Relaxed structures: MnFe2Pt2Ni5

In MnFe2Pt2Ni5, one Fe atom in 6 was replaced by Cr, Co or Mo. All runs used one cell of 30 atoms, in which the atoms and the lattice relaxed.

MnFe2Pt2Ni5 (C2/m), spin-polarized, relaxed in PBEsol:
{"group": "C2/m", "cell": {"a": 7.995, "b": 3.655, "c": 8.131, "beta": 91.66}, "sites": [["Fe", "4i", 0.1049, 0, 0.8021], ["Mn", "2b", 0, 0.5, 0], ["Ni", "2c", 0, 0, 0.5], ["Ni", "4i", 0.0971, 0.5, 0.287], ["Ni", "4i", 0.196, 0, 0.0937], ["Pt", "4i", 0.1969, 0.5, 0.6098]]}

Cr substituting for Fe in MnFe2Pt2Ni5 (C2/m), 1 in 6, spin-polarized, relaxed in PBEsol (doubtful):
30
Lattice="4.0116 -5.4498 -0.0217 -4.0116 -5.4498 0.0217 0.0835 0 -8.1104" pbc="T T T"
Mn 0.093 -5.45 -8.109
Ni 1.661 -7.278 -7.365
Ni 1.661 -3.622 -7.365
Ni -2.312 -5.45 -7.313
Fe -0.739 -7.287 -6.516
Fe 3.25 -5.45 -6.533
Fe -0.739 -3.613 -6.516
Ni 0.849 -9.088 -5.792
Ni 0.845 -5.45 -5.799
Ni 0.849 -1.812 -5.792
Pt 2.478 -7.264 -4.963
Pt 2.478 -3.636 -4.963
Pt -1.514 -5.45 -4.93
Ni 0.037 -7.274 -4.054
Ni 4.046 -5.45 -4.075
Ni 0.037 -3.626 -4.054
Pt 1.592 -5.45 -3.172
Pt -2.412 -7.254 -3.144
Pt -2.412 -3.646 -3.144
Ni -0.785 -9.084 -2.341
Ni -0.774 -5.45 -2.308
Ni -0.785 -1.816 -2.341
Fe 0.832 -7.279 -1.595
Fe 0.832 -3.62 -1.595
Cr -3.226 -5.45 -1.505
Ni 2.403 -5.45 -0.774
Ni -1.545 -7.274 -0.742
Ni -1.545 -3.626 -0.742
Mn 0.034 -9.149 -0.041
Mn 0.034 -1.751 -0.041

Co substituting for Fe in MnFe2Pt2Ni5 (C2/m), 1 in 6, spin-polarized, relaxed in PBEsol:
30
Lattice="4.0063 -5.4547 -0.0282 -4.0063 -5.4547 0.0282 0.0966 0 -8.1106" pbc="T T T"
Ni 1.669 -7.279 -7.363
Ni 1.669 -3.631 -7.363
Ni -2.316 -5.455 -7.325
Fe -0.742 -7.287 -6.514
Fe 3.253 -5.455 -6.528
Fe -0.742 -3.622 -6.514
Ni 0.852 -9.096 -5.79
Ni 0.85 -5.455 -5.794
Ni 0.852 -1.814 -5.79
Pt 2.483 -7.274 -4.96
Pt 2.483 -3.635 -4.96
Pt -1.513 -5.455 -4.937
Ni 0.041 -7.277 -4.054
Ni 4.051 -5.455 -4.068
Ni 0.041 -3.633 -4.054
Pt 1.594 -5.455 -3.175
Pt -2.397 -7.27 -3.143
Pt -2.397 -3.64 -3.143
Ni -0.762 -9.1 -2.334
Ni -0.775 -5.455 -2.312
Ni -0.762 -1.809 -2.334
Fe 0.846 -7.279 -1.603
Fe 0.846 -3.631 -1.603
Co -3.187 -5.455 -1.525
Ni -1.555 -7.271 -0.751
Ni 2.431 -5.455 -0.783
Ni -1.555 -3.639 -0.751
Mn 0.019 -9.129 -0.025
Mn 0.015 -5.455 0
Mn 0.019 -1.78 -0.025

Mo substituting for Fe in MnFe2Pt2Ni5 (C2/m), 1 in 6, spin-polarized, relaxed in PBEsol:
30
Lattice="4.0223 -5.4591 -0.0181 -4.0223 -5.4591 0.0181 0.0764 0 -8.1293" pbc="T T T"
Mn 0.084 -9.109 -8.126
Mn 0.063 -5.459 -8.126
Mn 0.084 -1.809 -8.126
Ni 1.653 -7.284 -7.377
Ni 1.653 -3.635 -7.377
Ni -2.339 -5.459 -7.314
Fe 3.272 -5.459 -6.58
Fe -0.744 -7.304 -6.532
Fe -0.744 -3.614 -6.532
Ni 0.86 -9.099 -5.794
Ni 0.851 -5.459 -5.808
Ni 0.86 -1.819 -5.794
Pt 2.497 -7.264 -4.982
Pt 2.497 -3.654 -4.982
Pt -1.51 -5.459 -4.942
Ni 0.044 -7.282 -4.075
Ni 0.044 -3.636 -4.075
Ni 0.038 0 -4.088
Pt -2.411 -7.283 -3.177
Pt 1.603 -5.459 -3.181
Pt -2.411 -3.635 -3.177
Ni -0.79 -9.09 -2.341
Ni -0.763 -5.459 -2.32
Ni -0.79 -1.828 -2.341
Fe 0.821 -7.296 -1.593
Fe 0.821 -3.622 -1.593
Mo -3.237 -5.459 -1.524
Ni 2.392 -5.459 -0.769
Ni -1.569 -7.295 -0.742
Ni -1.569 -3.623 -0.742
